Pd2CuIn (P3m1)

The starting structure is that of Cu (P6_3/mmc), with 1/2 of the Cu replaced by Pd and 1/4 of the Cu replaced by In in one ordered arrangement.

The geometry is from PBE (VASP, 500 eV cutoff) under symmetry constraints. Values from the machine-learned potential PET-OMat-S follow a separate relaxation.

Computing times, on virtual CPUs of a shared server
Method | k-points | One run
PBE (VASP) | 15×15×5 | 1.8 min on 1 CPU
MS2 (VASP) | 15×15×5 | 7.3 min on 2 CPUs
PET-OMat-S | n/a | under 1 s on 1 CPU
One run is the wall time to compute the 4-atom cell from scratch, at fixed geometry with those k-points, plus any analysis of its bands, orbitals and charges, which differs between methods.

The plasma energy is the unscreened one, from the bands' slopes on the Fermi surface, which was sampled on a fine grid of its own, and not on the k-mesh. It is not the plasmon's energy, which is shifted by transitions between bands. Among metals that have been measured, Drude fits to optical data mostly come within 10% of such values for simple and noble metals. They are up to about 40% lower for transition metals and their compounds, and lower still for strongly correlated ones. The mean over directions is a root mean square. The product ρλ of resistivity and mean free path follows from the Fermi surface alone, which was sampled on a fine grid of its own, and not on the k-mesh. It assumes one mean free path λ for all electrons, and gives neither ρ nor λ by itself. The smaller it is, the less resistivity a thin film's or wire's surfaces add. As a guide to real films it is rough: among metals that have been measured, fits to resistivity against thickness match it for some, and are larger for most, at times tenfold. The mean over directions is a harmonic one, and can be far from the value in any one direction: here the values in the basal plane and along c differ by a factor of up to 1.8.

The crystal is trigonal (P3m1). Its primitive cell in POSCAR format:
Pd2CuIn
1.0
2.9648 0 0
-1.4824 2.5676 0
0 0 8.6277
Cu Pd In
1 2 1
Direct
0.3333 0.6667 0.2585
0 0 0.4885
0.6667 0.3333 0.7492
0 0 0.0038

Property | PBE | PET-OMat-S
Formation energy (eV/atom) | −0.013 | −0.021
Volume per atom (Å³) | 16.42 | 16.41
Drude plasma energy (mean over directions), in eV | 5.41 | n/a
Resistivity times mean free path, ρλ (mean over directions), in 10⁻¹⁶ Ω m² | 11.0 | n/a

It has no band gap in PBE, and the states at the Fermi level are mainly Pd d. Local-orbital LDA in the program SIESTA disagrees on the volume per atom, giving 15.00 Å³.

At 0 K, PBE finds no imaginary vibration at the zone centre.